Relaxed structures: CaAl2

The crystal structure of CaAl2 was changed from P6/mmm to Fd-3m or P-3m1. The composition was held, and the atoms and the lattice relaxed within each structure's symmetry.

CaAl2 (P6/mmm), started as P6/mmm, unstable to distortion according to a learned potential, relaxed in PBE (VASP):
{"group": "P6/mmm", "cell": {"a": 4.616, "c": 3.705}, "sites": [["Al", "2d", "1/3", "2/3", 0.5], ["Ca", "1a", 0, 0, 0]]}

CaAl2 (P6/mmm), started as P6/mmm, unstable to distortion according to a learned potential, relaxed in vdW-DF-cx (SIESTA):
{"group": "P6/mmm", "cell": {"a": 4.627, "c": 3.591}, "sites": [["Al", "2d", "1/3", "2/3", 0.5], ["Ca", "1a", 0, 0, 0]]}

CaAl2 (Fd-3m), relaxed in r2SCAN (VASP):
{"group": "Fd-3m", "origin": 2, "cell": {"a": 7.98}, "sites": [["Al", "16d", 0, 0, 0.5], ["Ca", "8a", 0.125, 0.125, 0.125]]}

CaAl2 (P6/mmm), started as P-3m1, unstable to distortion according to a learned potential, relaxed in r2SCAN (VASP) (doubtful):
{"group": "P6/mmm", "cell": {"a": 4.601, "c": 3.727}, "sites": [["Al", "2d", "1/3", "2/3", 0.5], ["Ca", "1a", 0, 0, 0]]}

CaAl2 (P6/mmm), started as P-3m1, unstable to distortion according to a learned potential, relaxed in PBE (VASP):
{"group": "P6/mmm", "cell": {"a": 4.639, "c": 3.643}, "sites": [["Al", "2d", "1/3", "2/3", 0.5], ["Ca", "1a", 0, 0, 0]]}
